Relaxed structures: FeCoNi2

In FeCoNi2, every Fe atom was replaced by Mn, Ru or Pd. Each began in the structure of FeCoNi2, and the atoms and the lattice relaxed within its symmetry.

MnCoNi2 (F-43m), spin-polarized, unstable to distortion according to a learned potential, relaxed in PBE (GPAW):
{"group": "F-43m", "cell": {"a": 5.7}, "sites": [["Co", "4c", 0.25, 0.25, 0.25], ["Mn", "4a", 0, 0, 0], ["Ni", "4b", 0, 0, 0.5], ["Ni", "4d", 0.25, 0.25, 0.75]]}

RuCoNi2 (F-43m), spin-polarized, unstable to distortion according to a learned potential, relaxed in PBE (GPAW):
{"group": "F-43m", "cell": {"a": 5.768}, "sites": [["Co", "4c", 0.25, 0.25, 0.25], ["Ni", "4b", 0, 0, 0.5], ["Ni", "4d", 0.25, 0.25, 0.75], ["Ru", "4a", 0, 0, 0]]}

PdCoNi2 (F-43m), spin-polarized, unstable to distortion according to a learned potential, relaxed in PBE (GPAW):
{"group": "F-43m", "cell": {"a": 5.823}, "sites": [["Co", "4c", 0.25, 0.25, 0.25], ["Ni", "4b", 0, 0, 0.5], ["Ni", "4d", 0.25, 0.25, 0.75], ["Pd", "4a", 0, 0, 0]]}

RuCoNi2 (F-43m), held on the lattice of FeCoNi2, spin-polarized, relaxed in PBE (GPAW):
{"group": "F-43m", "cell": {"a": 5.648}, "sites": [["Co", "4c", 0.25, 0.25, 0.25], ["Ni", "4b", 0, 0, 0.5], ["Ni", "4d", 0.25, 0.25, 0.75], ["Ru", "4a", 0, 0, 0]]}
